Magnetic moments of RbFeW2O8 (P-3m1)

The starting structure is that of RbFeMo2O8 (P-3), with Mo replaced by W.

VASP relaxed the atoms and the lattice in PBE+U, with PBE PAW potentials (O, Fe_pv, Rb_sv, W_sv), a 520 eV cutoff, Gaussian smearing of 0.05 eV, U = 5.3 eV on Fe d, U = 6.2 eV on W d and 4×4×4 k-points along the computed cell's own vectors. r2SCAN was run once at that geometry, with no U, from the same starting spins. The spins are collinear and spin–orbit coupling is left out, so no moment has an orbital part. An atom's moment is the part within a sphere round it, so the atoms' moments needn't add up to the cell's. In a test, such moments on V to Ni lay typically 0.2 to 0.4 μB from measured ordered moments. In a test, a search of spin orders like the one below ended with antiparallel spins for three in four known antiferromagnets, and with parallel ones for seven in eight ferromagnets.

Computing times, on virtual CPUs of a shared Intel Xeon server
Method | k-points | Work | Runs | Total CPU time
PBE+U (VASP) | 4×4×4 | 1 cell of 24 atoms, relaxed | 10 | 5.5 h
r2SCAN (VASP) | 4×4×4 | 1 cell of 24 atoms, fixed geometry | 1 | 2.2 h
A total includes any relaxation, mostly from another method's geometry, and further runs for band edges, spin states, other properties or references, whose cells and meshes can differ.

The PBE+U formation energy is against the pure elements, each relaxed by the same method but with no U on Fe or W. It includes the fitted corrections of Wang et al. (2021) that the Materials Project uses: −0.687 eV for each O, −2.256 eV for each Fe and −4.438 eV for each W. In a test on known compounds, such values lay typically 0.05 eV per atom from measured enthalpies, and over 0.18 in one case of ten. It doesn't show whether the crystal is stable against other compounds.

Net spin moment of the 24-atom cell: PBE+U gives 0.00 μB, r2SCAN gives 0.00 μB
Formation energy: PBE+U gives −2.086 eV/atom
Volume: PBE+U gives 19.00 Å³ per atom

In PBE+U the state given has antiparallel spins that cancel, and a gap at the computed k-points. Its spins started with sizes of 5 μB on Fe. The cell was doubled to hold this order. The crystal was first relaxed from a start with parallel spins, and two other patterns of signs were then tried at that geometry. The lower lay 2 meV per atom of Fe below the first state, so it was relaxed in its turn and is the one given. The first had parallel spins, with a net moment of 10.00 μB for this cell. So small a difference leaves the true order open. The relaxation kept the symmetry of the atoms and their starting spins. Any distortions of under 0.02 Å were then averaged out. The crystal started in the space group P-3 and ended in P-3m1. That change may belong to this one state at 0 K, and need not be seen in a sample.

The crystal is trigonal (P-3m1). Its 24-atom cell in JSON:
{"lattice_angstrom": [[-5.8216, 0.0, 0.0], [-2.9108, -5.0417, -7.7673], [-2.9108, -5.0417, 7.7673]], "species": ["O", "O", "O", "O", "O", "O", "O", "O", "O", "O", "O", "O", "O", "O", "O", "O", "Fe", "Fe", "Rb", "Rb", "W", "W", "W", "W"], "fractional": [[0.3333, 0.4398, 0.8935], [0.6667, 0.5602, 0.1065], [0.6784, 0.5036, 0.6572], [0.3216, 0.4964, 0.3428], [0.8392, 0.4964, 0.3428], [0.1608, 0.7624, 0.9159], [0.8392, 0.2376, 0.0841], [0.1608, 0.5036, 0.6572], [0.3333, 0.9398, 0.3935], [0.6667, 0.0602, 0.6065], [0.6784, 0.0036, 0.1572], [0.3216, 0.9964, 0.8428], [0.8392, 0.9964, 0.8428], [0.1608, 0.2624, 0.4159], [0.8392, 0.7376, 0.5841], [0.1608, 0.0036, 0.1572], [0.0, 0.0, 0.0], [0.0, 0.5, 0.5], [0.0, 0.75, 0.25], [0.0, 0.25, 0.75], [0.6667, 0.4458, 0.2208], [0.3333, 0.5542, 0.7792], [0.6667, 0.9458, 0.7208], [0.3333, 0.0542, 0.2792]]}

Spin moments in μB, in the same order of atoms:
PBE+U: 0.00 0.00 −0.06 −0.06 −0.06 0.05 0.05 −0.06 0.00 0.00 0.06 0.06 0.06 −0.05 −0.05 0.06 4.37 −4.37 0.00 0.00 −0.02 −0.02 0.02 0.02
r2SCAN: −0.01 −0.01 −0.08 −0.08 −0.08 0.07 0.07 −0.08 0.01 0.01 0.08 0.08 0.08 −0.07 −0.07 0.08 4.20 −4.20 0.00 0.00 −0.02 −0.02 0.02 0.02